Hexagonal Nb4Mn5Ni3 from first principles

The starting structure is that of NbMn2 (P-6m2), with the Mn on one of its sites replaced by Ni.

Method
VASP relaxed the atoms and the lattice in PBE, with PBE PAW potentials (Mn_pv, Ni_pv, Nb_pv), a 520 eV cutoff, Gaussian smearing of 0.1 eV and 6×6×4 k-points along the computed cell's own vectors. The spins are collinear and spin–orbit coupling is left out, so no moment has an orbital part. An atom's moment is the part within a sphere round it, so the atoms' moments needn't add up to the cell's. In a test, a search of spin orders like the one below ended with antiparallel spins for three in four known antiferromagnets, and with parallel ones for seven in eight ferromagnets.

Computing times, on virtual CPUs of a shared Intel Xeon server
Method | k-points | Work | Runs | Total CPU time
PBE (VASP) | 6×6×4 | 1 cell of 12 atoms, relaxed | 7 | 16 h
A total includes any relaxation, mostly from another method's geometry, and further runs for band edges, spin states, other properties or references, whose cells and meshes can differ.

The PBE formation energy is against the pure elements, each relaxed by the same method, and has no fitted corrections. In a test on known compounds, such values lay typically 0.05 eV per atom from measured enthalpies, and over 0.18 in one case of ten. It doesn't show whether the crystal is stable against other compounds.

Results
Net spin moment of the 12-atom cell: PBE gives 0.00 μB
Formation energy: PBE gives −0.164 eV/atom
Volume: PBE gives 13.13 Å³ per atom

In PBE the state given has no atom with a moment of 0.1 μB or more, and no gap or one of under 0.1 eV. Its spins started with sizes of 4 μB on Mn and 1.5 μB on Ni. The crystal was first relaxed from a start with parallel spins, and two other patterns of signs were then tried at that geometry. The first state is the one given. The nearest other had antiparallel spins that cancel, and lay within 1 meV per atom of Mn or Ni of it, above or below. So small a difference leaves the true order open. The relaxation kept the symmetry of the atoms and their starting spins. Any distortions of under 0.02 Å were then averaged out.

Structure
The crystal is hexagonal, P-6m2 (No. 187), with a = 4.828 Å, c = 7.805 Å. These and the sites are of the conventional cell, and the computed one has 12 atoms.

Element | Site | Position | Spin moment in PBE (μB)
Mn | 3k | 0.3222, 0.1611, 1/2 | 0.00
Mn | 2i | 2/3, 1/3, 0.2624 | 0.00
Ni | 3j | 0.0014, 0.5007, 0 | 0.00
Nb | 2g | 0, 0, 0.1882 | 0.00
Nb | 2h | 1/3, 2/3, 0.3090 | 0.00